Relaxed structures: CaAuZn3

One point defect at a time was put into CaAuZn3: Ca vacancy; Au vacancy. The perfect cell has 30 atoms. Its lattice was held, and the atoms relaxed.

CaAuZn3 (C2/c), relaxed in r2SCAN:
{"group": "C2/c", "cell": {"a": 5.781, "b": 11.476, "c": 5.771, "beta": 90.0}, "sites": [["Au", "4e", 0, 0.358, 0.25], ["Ca", "4e", 0, 0.2512, 0.75], ["Zn", "4e", 0, 0.1353, 0.25], ["Zn", "8f", 0.2441, 0.0004, 0.0001]]}

CaAuZn3 (C2/c), relaxed in PBEsol:
{"group": "C2/c", "cell": {"a": 5.708, "b": 11.517, "c": 5.703, "beta": 90.0}, "sites": [["Au", "4e", 0, 0.3567, 0.25], ["Ca", "4e", 0, 0.2506, 0.75], ["Zn", "4e", 0, 0.1361, 0.25], ["Zn", "8f", 0.2455, 0.0004, 0.0002]]}

A neutral Ca vacancy in CaAuZn3 (C2/c), 30-atom cell, relaxed in r2SCAN:
29
Lattice="-5.7811 0 5.7714 2.8906 -5.7379 5.7714 2.8906 5.7379 5.7714" pbc="T T T"
Zn 0.941 0.121 2.567
Zn -1.637 0.109 2.917
Ca 0 -2.77 4.322
Zn 0 1.546 4.323
Zn 1.638 0.109 5.728
Zn -4.771 0.199 5.677
Zn -0.942 0.121 6.079
Au -0.389 -4.262 7.126
Ca 2.693 -2.85 7.143
Au -2.892 1.489 7.208
Zn -1.517 -1.968 7.28
Au 3.28 1.472 7.292
Ca 0.195 2.888 7.274
Zn -2.879 -3.78 8.646
Zn 1.541 0.075 8.589
Zn -1.014 0.2 8.74
Au -3.008 -1.381 9.633
Ca -0.103 -2.959 10.086
Au 2.889 -1.684 10.095
Ca -2.79 2.779 10.102
Au 0.115 4.359 10.554
Zn -1.422 -0.254 11.346
Zn 1.196 -0.197 11.261
Zn -0.013 1.96 11.537
Zn 4.236 0.074 11.603
Zn -1.379 3.77 12.906
Zn -0.003 -1.67 12.981
Zn 1.424 -0.254 14.61
Zn -1.196 -0.196 14.708

A neutral Au vacancy in CaAuZn3 (C2/c), 30-atom cell, relaxed in r2SCAN:
29
Lattice="-5.7811 0 5.7714 2.8906 -5.7379 5.7714 2.8906 5.7379 5.7714" pbc="T T T"
Zn -1.425 -0.024 2.869
Zn 0 1.487 4.329
Zn 1.425 -0.024 5.789
Zn -1.491 0.053 5.834
Zn -4.178 0.098 5.937
Au -0.012 -4.104 7.219
Ca 2.88 -2.85 7.222
Zn -0.045 -1.535 7.228
Au 2.902 1.634 7.209
Ca 0.01 2.888 7.206
Zn 2.936 4.203 7.201
Zn -1.603 0.098 8.491
Zn 1.439 -0.027 8.634
Zn -4.29 0.053 8.595
Zn 4.369 0.021 8.734
Zn -0.069 1.511 9.999
Ca 0.013 -2.889 10.132
Au -2.892 -1.654 10.063
Au 2.891 -1.682 10.1
Ca -2.904 2.848 10.068
Ca 2.891 2.827 10.1
Au 0.001 4.084 10.137
Zn -2.822 -4.227 10.201
Zn -1.449 -0.011 11.506
Zn 1.412 0.021 11.466
Zn 4.342 -0.027 11.566
Zn 0 -1.461 12.986
Ca 0 2.8 12.986
Zn 1.449 -0.011 14.465

A neutral Au vacancy in CaAuZn3 (C2/c), 30-atom cell, relaxed in PBEsol:
29
Lattice="-5.7077 0 5.7034 2.8538 -5.7585 5.7034 2.8538 5.7585 5.7034" pbc="T T T"
Zn -1.41 -0.021 2.844
Zn 0 1.519 4.278
Zn 1.41 -0.021 5.711
Zn -1.478 0.071 5.765
Zn -4.144 0.108 5.852
Au -0.008 -4.107 7.137
Ca 2.839 -2.865 7.13
Zn -0.052 -1.551 7.136
Au 2.862 1.652 7.121
Ca 0.015 2.893 7.129
Zn 2.906 4.207 7.122
Zn -1.564 0.108 8.407
Zn 1.416 -0.023 8.532
Zn -4.229 0.071 8.493
Au -2.85 -1.663 9.936
Zn -0.054 1.535 9.905
Ca 0.012 -2.902 10.007
Au 2.854 -1.688 9.981
Ca 2.854 2.844 9.981
Ca -2.866 2.857 9.955
Au -0.003 4.096 10.026
Zn -2.8 -4.224 10.057
Zn -1.424 -0.022 11.382
Zn 1.398 0.013 11.354
Zn 4.292 -0.023 11.43
Zn 0 -1.538 12.833
Ca 0 2.802 12.833
Zn -1.398 0.013 14.311
Zn 1.424 -0.022 14.284
